Trigonal Hf4Mo from first principles

Hf4Mo was built from Ta4Mo (R-3m) by replacing Ta by Hf.

How was it computed?
We optimised the atoms and lattice with plane-wave r2SCAN in our DFT code, keeping the symmetry. For comparison we relaxed it with PBEsol (our DFT code).

Computing times, on virtual CPUs of a shared AMD EPYC server
Method | k-points | One run
r2SCAN (our DFT code) | 9×9×9 | 67 s on 1 CPU
PBEsol (our DFT code) | 9×9×9 | 33 s on 1 CPU
LAK (VASP) | 9×9×9 | not given
SCAN+rVV10 (VASP) | 9×9×9 | not given
HSE06 (our DFT code) | 7×7×7 | 36 s on 6 CPUs
PBEsol+DMFT (w2dynamics) | 10×10×10 | not given
One run is the wall time to compute the 5-atom cell from scratch, at fixed geometry with those k-points, plus any analysis of its bands, orbitals and charges, which differs between methods. DMFT's k-points and times are for primitive cells, which can have fewer atoms, and one run covers its bands and all the iterations of its loop.

The plasma energy is the unscreened one, from the bands' slopes on the Fermi surface, which was sampled on a fine grid of its own, and not on the k-mesh. It is not the plasmon's energy, which is shifted by transitions between bands. Among metals that have been measured, Drude fits to optical data mostly come within 10% of such values for simple and noble metals. They are up to about 40% lower for transition metals and their compounds, and lower still for strongly correlated ones. The mean over directions is a root mean square. Spin-orbit coupling can matter with Hf: in tests on metals with 5d elements, it lowered the plasma energy by 5% typically and 17% at most. The resistivity is only the part that phonons cause in a perfect, ordered crystal, by the Boltzmann equation with harmonic phonons and no thermal expansion. In tests, half of 74 compounds measured 1.1 to 2 times r2SCAN's value, or 1.2 to 2.1 times PBEsol's, in part from their defects. A quarter measured more, carbides often several times as much, and a few about a third less than was computed. Spin-orbit coupling is left out, and can matter with Hf: in tests with Ta, W, Re, Ir and Pt, leaving it out put the resistivity 4 to 36% low. The mean over directions is the inverse of the mean conductivity, and is near a polycrystal's value.

What does the calculation predict?
Method | Formation energy (eV/atom) | Volume per atom (Å³) | Resistivity from phonons at 300 K (mean over directions), in μΩ cm | Drude plasma energy (mean over directions), in eV
r2SCAN | 0.024 | 20.58 | 37.5 | 3.71
PBEsol | 0.019 | 19.97 | 46.7 | 3.74

It has no band gap in r2SCAN. It has none in HSE06 either. Dynamical mean-field theory (PBEsol+DMFT in w2dynamics; U = 3.2 eV and J = 0.53 eV on Mo d) describes the paramagnet at 600 K. Such results depend on U and J. The paramagnet is a Fermi liquid. It has a mass enhancement of 1.0 and no large unscreened d moment.

What is known of its stability?
At 0 K, r2SCAN finds no imaginary vibration in a supercell of 320 atoms. In r2SCAN it is unstable against its elements.

Where are the atoms?
data_Hf4Mo
_symmetry_space_group_name_H-M 'R-3m'
_symmetry_Int_Tables_number 166
_cell_length_a 4.906
_cell_length_b 4.906
_cell_length_c 14.814
_cell_angle_alpha 90
_cell_angle_beta 90
_cell_angle_gamma 120
loop_
_atom_site_label
_atom_site_fract_x
_atom_site_fract_y
_atom_site_fract_z
Mo1 0 0 0
Hf1 0 0 0.177
Hf2 0 0 0.3953